Relaxed structures: NiAu5Cu6

One point defect at a time was put into NiAu5Cu6: Au vacancy (site 1 of 3); Au vacancy (site 2 of 3); Au vacancy (site 3 of 3). The perfect cell has 36 atoms. Its lattice was held, and the atoms relaxed.

A neutral Au vacancy (site 1 of 3) in NiAu5Cu6 (Cmmm), 36-atom cell, relaxed in r2SCAN:
{"group": "C2/m", "cell": {"a": 11.714, "b": 11.762, "c": 8.268, "beta": 118.18}, "sites": [["Au", "4g", 0, 0.3403, 0], ["Au", "4h", 0, 0.1691, 0.5], ["Au", "4i", 0.1682, 0, 0.5002], ["Au", "8j", 0.1607, 0.3388, 0.5001], ["Au", "8j", 0.1665, 0.16, 0.9988], ["Cu", "4i", 0.0769, 0.5, 0.2457], ["Cu", "4i", 0.0845, 0, 0.7544], ["Cu", "4i", 0.2471, 0.5, 0.7555], ["Cu", "8j", 0.0828, 0.164, 0.2442], ["Cu", "8j", 0.0851, 0.3438, 0.7553], ["Cu", "8j", 0.2469, 0.3358, 0.2451], ["Ni", "2a", 0, 0, 0], ["Ni", "4i", 0.1679, 0.5, 0.0029]]}

A neutral Au vacancy (site 1 of 3) in NiAu5Cu6 (Cmmm), 36-atom cell, relaxed in PBEsol:
{"group": "C2/m", "cell": {"a": 11.646, "b": 11.656, "c": 8.223, "beta": 118.17}, "sites": [["Au", "4g", 0, 0.3399, 0], ["Au", "4h", 0, 0.169, 0.5], ["Au", "4i", 0.168, 0, 0.5002], ["Au", "8j", 0.1612, 0.3385, 0.5001], ["Au", "8j", 0.1665, 0.1606, 0.9987], ["Cu", "4i", 0.0771, 0.5, 0.246], ["Cu", "4i", 0.0844, 0, 0.7543], ["Cu", "4i", 0.2473, 0.5, 0.7554], ["Cu", "8j", 0.0829, 0.1644, 0.2447], ["Cu", "8j", 0.0849, 0.3432, 0.7548], ["Cu", "8j", 0.2471, 0.3352, 0.2456], ["Ni", "2a", 0, 0, 0], ["Ni", "4i", 0.1681, 0.5, 0.0035]]}

A neutral Au vacancy (site 2 of 3) in NiAu5Cu6 (Cmmm), 36-atom cell, relaxed in r2SCAN:
35
Lattice="-3.9047 0 7.2884 5.857 -5.8808 0 5.857 5.8808 0" pbc="T T T"
Au 5.835 -1.88 0.012
Ni 3.941 0.027 0.016
Ni 7.809 0.013 0
Au 1.952 1.887 0
Au 5.939 1.936 0.007
Cu 1.933 -0.129 1.598
Cu 5.822 -3.988 1.749
Cu 3.794 -1.909 1.662
Cu 3.932 1.935 1.739
Cu 5.932 3.997 1.678
Cu 7.822 -1.877 1.761
Cu 5.9 0.014 1.775
Cu 9.749 0.012 1.772
Cu 7.82 1.893 1.794
Au 1.946 -1.972 3.614
Au 5.857 -1.976 3.644
Au 0 -0.014 3.644
Au 3.89 -0.015 3.555
Au 1.947 1.962 3.599
Au 5.857 1.971 3.644
Au 3.91 -3.919 3.689
Au 7.824 -0.015 3.734
Au 3.911 3.908 3.674
Cu 1.925 -3.946 5.549
Cu 3.892 -1.877 5.527
Cu 1.965 0.012 5.516
Cu 5.814 0.014 5.514
Cu 0.035 1.892 5.539
Cu 3.894 1.893 5.494
Cu -0.075 -1.884 5.61
Cu 2.063 3.971 5.626
Cu -1.933 -0.129 5.69
Au 5.879 -1.88 7.277
Ni 7.773 0.027 7.272
Au 5.775 1.936 7.281

A neutral Au vacancy (site 2 of 3) in NiAu5Cu6 (Cmmm), 36-atom cell, relaxed in PBEsol:
35
Lattice="-3.8819 0 7.2494 5.8229 -5.828 0 5.8229 5.828 0" pbc="T T T"
Au 5.799 -1.869 0.008
Ni 3.915 0.023 0.013
Ni 7.764 0.013 0
Au 1.941 1.871 0
Au 5.9 1.92 0.007
Cu 1.927 -0.122 1.61
Cu 5.79 -3.943 1.744
Cu 3.781 -1.901 1.673
Cu 7.771 -1.871 1.749
Cu 3.907 1.914 1.733
Cu 5.902 3.951 1.681
Cu 5.859 0.012 1.766
Cu 9.694 0.014 1.763
Cu 7.774 1.899 1.782
Au 1.935 -1.952 3.615
Au 5.823 -1.957 3.625
Au 0 -0.013 3.625
Au 3.869 -0.013 3.551
Au 1.938 1.942 3.58
Au 5.823 1.953 3.625
Au 3.888 3.876 3.634
Au 3.885 -3.886 3.669
Au 7.776 -0.013 3.698
Cu 1.916 -3.914 5.516
Cu 3.875 -1.871 5.5
Cu 1.952 0.014 5.486
Cu 5.787 0.012 5.483
Cu 0.033 1.885 5.505
Cu 3.872 1.899 5.467
Cu -0.079 -1.877 5.569
Cu -1.927 -0.122 5.639
Cu 2.042 3.927 5.576
Au 5.847 -1.869 7.241
Ni 7.731 0.023 7.237
Au 5.746 1.92 7.242

A neutral Au vacancy (site 3 of 3) in NiAu5Cu6 (Cmmm), 36-atom cell, relaxed in r2SCAN:
35
Lattice="-3.9047 0 7.2884 5.857 -5.8808 0 5.857 5.8808 0" pbc="T T T"
Au 5.862 -1.889 0.009
Au 9.762 -1.882 0
Ni 0.006 -0.01 0.008
Ni 3.905 -0.009 0
Au 1.957 1.894 0.013
Au 9.762 1.885 0
Cu 5.837 -4.002 1.79
Cu 3.869 -1.907 1.772
Cu 7.814 -1.896 1.782
Cu 1.953 -0.021 1.776
Cu 5.833 0.019 1.788
Cu 9.782 0.013 1.792
Cu 3.927 1.883 1.79
Cu 7.805 1.92 1.755
Cu 5.89 3.973 1.777
Au 3.804 -3.817 3.64
Au 5.836 -1.971 3.636
Au 0.076 -0.07 3.646
Au 3.829 -0.07 3.642
Au 7.809 0.016 3.644
Au 1.952 1.961 3.644
Au 5.957 2.064 3.648
Au 3.925 3.909 3.652
Cu 1.957 -3.96 5.533
Cu 0.035 -1.907 5.516
Cu 3.872 -1.908 5.511
Cu -1.929 0.019 5.5
Cu 1.952 -0.021 5.513
Cu 5.837 0.013 5.496
Cu -0.023 1.883 5.498
Cu 3.925 1.879 5.498
Cu 1.947 3.985 5.507
Au -1.957 -1.889 7.279
Ni 3.899 -0.01 7.281
Au 1.948 1.893 7.276

A neutral Au vacancy (site 3 of 3) in NiAu5Cu6 (Cmmm), 36-atom cell, relaxed in PBEsol:
35
Lattice="-3.8819 0 7.2494 5.8229 -5.828 0 5.8229 5.828 0" pbc="T T T"
Au 5.826 -1.875 0.02
Au 9.705 -1.87 0
Ni 3.882 -0.008 0
Au 1.944 1.879 0.014
Au 9.705 1.873 0
Ni 5.828 5.82 0.003
Cu 5.804 -3.959 1.783
Cu 3.838 -1.897 1.768
Cu 7.772 -1.888 1.776
Cu 1.941 -0.029 1.77
Cu 5.801 0.022 1.783
Cu 9.724 0.012 1.784
Cu 3.903 1.877 1.782
Cu 7.759 1.921 1.754
Cu 5.86 3.93 1.768
Au 3.794 -3.794 3.621
Au 5.803 -1.952 3.616
Au 0.07 -0.066 3.626
Au 3.812 -0.066 3.623
Au 7.764 0.016 3.625
Au 1.941 1.94 3.625
Au 5.911 2.034 3.629
Au 3.901 3.876 3.633
Cu 1.945 -3.907 5.496
Cu 0.044 -1.897 5.481
Cu 3.845 -1.899 5.481
Cu -1.919 0.022 5.466
Cu 1.941 -0.029 5.479
Cu 5.804 0.012 5.465
Cu -0.021 1.877 5.468
Cu 3.9 1.869 5.466
Cu 1.933 3.94 5.473
Au -1.944 -1.875 7.229
Ni 3.877 -0.008 7.247
Au 1.938 1.879 7.235
